Relaxed structures: CuInS2

Films of CuInS2 with (11-20) faces were cut to different thicknesses. Each has the bulk's composition, and bare surfaces. The in-plane lattice was held at the bulk's, and all atoms relaxed.

CuInS2 (P63/mmc), relaxed in r2SCAN:
{"group": "P6_3/mmc", "cell": {"a": 3.876, "c": 14.006}, "sites": [["Cu", "2c", "1/3", "2/3", 0.25], ["In", "2a", 0, 0, 0], ["S", "4f", "1/3", "2/3", 0.0988]]}

The (11-20) surface of CuInS2 (P63/mmc), 3.9 Å film, relaxed in PBE:
16
Lattice="14.0581 0 0 0 6.8186 0 0 0 14.9694" pbc="T T F"
S 8.406 1.705 6.215
S 12.681 1.705 6.215
S 1.377 5.114 6.215
S 5.652 5.114 6.215
Cu 10.544 1.705 6.571
Cu 3.515 5.114 6.571
In 0 0 7.485
In 7.029 0 7.485
In 0 3.409 7.485
In 7.029 3.409 7.485
Cu 3.515 1.705 8.398
Cu 10.544 5.114 8.398
S 1.377 1.705 8.754
S 5.652 1.705 8.754
S 8.406 5.114 8.754
S 12.681 5.114 8.754

The (11-20) surface of CuInS2 (P63/mmc), 5.9 Å film, relaxed in PBE:
24
Lattice="14.0581 0 0 0 6.8186 0 0 0 16.9388" pbc="T T F"
S 8.408 1.381 6.432
S 12.68 1.381 6.432
S 1.378 5.437 6.432
S 5.651 5.437 6.432
Cu 10.544 1.716 6.78
In 0 3.409 6.819
In 7.029 3.409 6.819
Cu 3.515 5.103 6.78
In 0 0 8.469
In 7.029 0 8.469
S 1.527 2.142 8.469
S 5.502 2.142 8.469
Cu 3.515 3.034 8.469
Cu 10.544 3.785 8.469
S 8.556 4.676 8.469
S 12.531 4.676 8.469
In 0 3.409 10.12
In 7.029 3.409 10.12
Cu 10.544 1.716 10.158
Cu 3.515 5.103 10.158
S 8.408 1.381 10.507
S 12.68 1.381 10.507
S 1.378 5.437 10.507
S 5.651 5.437 10.507

The (11-20) surface of CuInS2 (P63/mmc), 7.9 Å film, relaxed in PBE:
32
Lattice="14.0581 0 0 0 6.8186 0 0 0 18.9082" pbc="T T F"
S 8.405 1.705 5.745
S 12.682 1.705 5.745
S 1.376 5.114 5.745
S 5.653 5.114 5.745
Cu 10.544 1.705 6.11
Cu 3.515 5.114 6.11
In 0 0 7.016
In 7.029 0 7.016
In 0 3.409 7.016
In 7.029 3.409 7.016
Cu 3.515 1.705 7.878
Cu 10.544 5.114 7.878
S 1.395 1.705 8.263
S 5.634 1.705 8.263
S 8.424 5.114 8.263
S 12.663 5.114 8.263
S 8.424 1.705 10.645
S 12.663 1.705 10.645
S 1.395 5.114 10.645
S 5.634 5.114 10.645
Cu 10.544 1.705 11.03
Cu 3.515 5.114 11.03
In 0 0 11.892
In 7.029 0 11.892
In 0 3.409 11.892
In 7.029 3.409 11.892
Cu 3.515 1.705 12.798
Cu 10.544 5.114 12.798
S 1.376 1.705 13.163
S 5.653 1.705 13.163
S 8.405 5.114 13.163
S 12.682 5.114 13.163

The (11-20) surface of CuInS2 (P63/mmc), 9.8 Å film, relaxed in PBE:
40
Lattice="14.0581 0 0 0 6.8186 0 0 0 20.8776" pbc="T T F"
S 8.401 1.372 6.363
S 12.686 1.372 6.363
S 1.372 5.447 6.363
S 5.657 5.447 6.363
Cu 10.544 1.674 6.691
Cu 3.515 5.144 6.691
In 0 3.409 6.809
In 7.029 3.409 6.809
In 0 0 8.312
In 7.029 0 8.312
S 1.418 2.181 8.529
S 5.612 2.181 8.529
Cu 3.515 2.401 8.47
Cu 10.544 4.418 8.47
S 8.447 4.638 8.529
S 12.641 4.638 8.529
S 8.393 1.173 10.439
S 12.694 1.173 10.439
Cu 10.544 1.311 10.439
In 0 3.409 10.439
In 7.029 3.409 10.439
Cu 3.515 5.508 10.439
S 1.364 5.646 10.439
S 5.665 5.646 10.439
S 1.418 2.181 12.348
S 5.612 2.181 12.348
S 8.447 4.638 12.348
S 12.641 4.638 12.348
Cu 3.515 2.401 12.407
Cu 10.544 4.418 12.407
In 0 0 12.565
In 7.029 0 12.565
In 0 3.409 14.068
In 7.029 3.409 14.068
Cu 10.544 1.674 14.187
Cu 3.515 5.144 14.187
S 8.401 1.372 14.514
S 12.686 1.372 14.514
S 1.372 5.447 14.514
S 5.657 5.447 14.514

The (11-20) surface of CuInS2 (P63/mmc), 9.8 Å film, relaxed in r2SCAN:
40
Lattice="14.0061 0 0 0 6.713 0 0 0 20.8776" pbc="T T F"
S 8.384 1.346 6.471
S 12.625 1.346 6.471
S 1.381 5.367 6.471
S 5.622 5.367 6.471
Cu 10.505 1.666 6.856
In 0 3.356 6.882
In 7.003 3.356 6.882
Cu 3.502 5.047 6.856
In 0 0 8.361
In 7.003 0 8.361
Cu 3.502 2.501 8.521
Cu 10.505 4.211 8.521
S 1.431 2.153 8.569
S 5.572 2.153 8.569
S 8.434 4.56 8.569
S 12.575 4.56 8.569
S 8.369 1.152 10.439
S 12.64 1.152 10.439
Cu 10.505 1.308 10.439
In 0 3.356 10.439
In 7.003 3.356 10.439
Cu 3.502 5.405 10.439
S 1.366 5.561 10.439
S 5.637 5.561 10.439
S 1.431 2.153 12.308
S 5.572 2.153 12.308
S 8.434 4.56 12.308
S 12.575 4.56 12.308
Cu 3.502 2.501 12.356
Cu 10.505 4.211 12.356
In 0 0 12.517
In 7.003 0 12.517
Cu 10.505 1.666 14.022
In 0 3.356 13.995
In 7.003 3.356 13.995
Cu 3.502 5.047 14.022
S 8.384 1.346 14.407
S 12.625 1.346 14.407
S 1.381 5.367 14.407
S 5.622 5.367 14.407
